Trigonal CoAl6 from first principles

This crystal was built from CoCu6 (R-3m; itself made from Cu by substitution) by replacing Cu by Fe, then replacing Fe by Al.

Method
The geometry is from PBEsol (VASP, 450 eV cutoff) under symmetry constraints. Values from the machine-learned potential PET-OMat-S follow a separate relaxation.

Computing times, on virtual CPUs of a shared AMD EPYC server
Method | k-points | One run
PBEsol (VASP) | 16×16×16 | not given
r2SCAN (VASP) | 16×16×16 | not given
PET-OMat-S | n/a | under 1 s on 1 CPU
PBEsol+DMFT (w2dynamics) | 14×14×14 | 13 min on 8 CPUs
One run is the wall time to compute the 7-atom cell from scratch, at fixed geometry with those k-points, plus any analysis of its bands, orbitals and charges, which differs between methods. DMFT's k-points and times are for primitive cells, which can have fewer atoms, and one run covers its bands and all the iterations of its loop.

Bulk CoAl6 was computed with parallel spins. At its relaxed geometry under PBEsol, one antiparallel start ends within 15 meV per magnetic atom, so the true order is left open.

Structure
The crystal is trigonal (R-3m). Its primitive cell in JSON:
{"lattice_angstrom": [[2.8131, 0.0, 0.0], [-1.4066, -2.4362, 0.0], [0.0, 1.6242, -15.2629]], "species": ["Co", "Al", "Al", "Al", "Al", "Al", "Al"], "fractional": [[0.0, 0.0, 0.0], [0.1409, 0.2819, 0.4228], [0.8591, 0.7181, 0.5772], [0.5762, 0.1525, 0.7287], [0.294, 0.588, 0.882], [0.706, 0.412, 0.118], [0.4238, 0.8475, 0.2713]]}

Properties
Formation energy (eV/atom): PBEsol gives −0.098, PET-OMat-S gives −0.089
Spin moment per atom (μB): PBEsol gives 0.06
Volume per atom (Å³): PBEsol gives 14.94, PET-OMat-S gives 15.22
Bulk modulus (GPa): PET-OMat-S gives 91

It has no band gap in PBEsol. r2SCAN-L in the program VASP has no result, as it failed a test of convergence. Dynamical mean-field theory (PBEsol+DMFT in w2dynamics; U = 7.3 eV and J = 0.88 eV on Co d) describes the paramagnet at 600 K. Such results depend on U and J. The paramagnet is a Fermi liquid. It has a mass enhancement of 1.4 and no large unscreened d moment.

Stability
At 0 K, PET-OMat-S finds no imaginary vibration in a supercell of 28 atoms.